Computed properties of ScAl2B2N5 (R3m)

This crystal was derived from InAl2B2N5 (R3m; itself made from BN by substitution) by replacing In by Sc.

How was it computed?
PBEsol: plane-wave DFT, gave the structure
r2SCANh: hybrid DFT, at the PBEsol geometry
PET-OMat-S: machine-learned potential, relaxed for itself

Computing times, on virtual CPUs of a shared Intel Xeon (Granite Rapids) server
Method | k-points | One run
PBEsol | 9×9×9 | 54 s on 1 CPU
r2SCAN | 9×9×9 | 74 s on 1 CPU
r2SCANh | 5×5×5 | 5.3 min on 1 CPU
PET-OMat-S | n/a | under 1 s on 1 CPU
One run is the wall time to compute the 10-atom cell from scratch, at fixed geometry with those k-points, plus any analysis of its bands, orbitals and charges, which differs between methods.

A machine-learned potential finds that this structure, once disturbed, distorts and gains at least 291 meV per atom. The r2SCANh k-mesh misses a band edge, which was reached by a step of 0.14 eV along the PBEsol bands. In PBEsol, the conduction edge lies off the points of symmetry and was only roughly located, which at times puts the electron mass 10% or more off. In PBEsol, the valence edge lies off the points of symmetry and was only roughly located, which at times puts the hole mass 10% or more off.

Where are the atoms?
Trigonal, R3m (No. 160, hexagonal axes), with a = 2.956 Å, c = 36.866 Å
B 3a (0, 0, 0.8003), 3a (0, 0, 0.5923)
N 3a (0, 0, 0.3568), 3a (0, 0, 0.7592), 3a (0, 0, 0.1479), 3a (0, 0, 0.5510), 3a (0, 0, 0.9396)
Al 3a (0, 0, 0.4071), 3a (0, 0, 0.1990)
Sc 3a (0, 0, 0.9968)

What is known of its stability?
At 0 K, PBEsol finds it unstable, with imaginary vibration at the zone centre (down to 88i cm⁻¹).

What does the calculation predict?
Property | Method and value
Band gap (eV) | PBEsol gives 2.35, r2SCANh gives 3.46
Formation energy (eV/atom) | PBEsol gives −0.987, PET-OMat-S gives −0.942
Volume per atom (Å³) | PBEsol gives 9.30, PET-OMat-S gives 9.52
Harmonic-mean electron mass (m_e) | PBEsol gives 2.049
Harmonic-mean hole mass (m_e) | PBEsol gives 0.80
Long-wavelength refractive index | PBEsol gives 2.40

In PBEsol the gap is indirect; the valence edge is mainly N p; the conduction edge is mainly Sc d.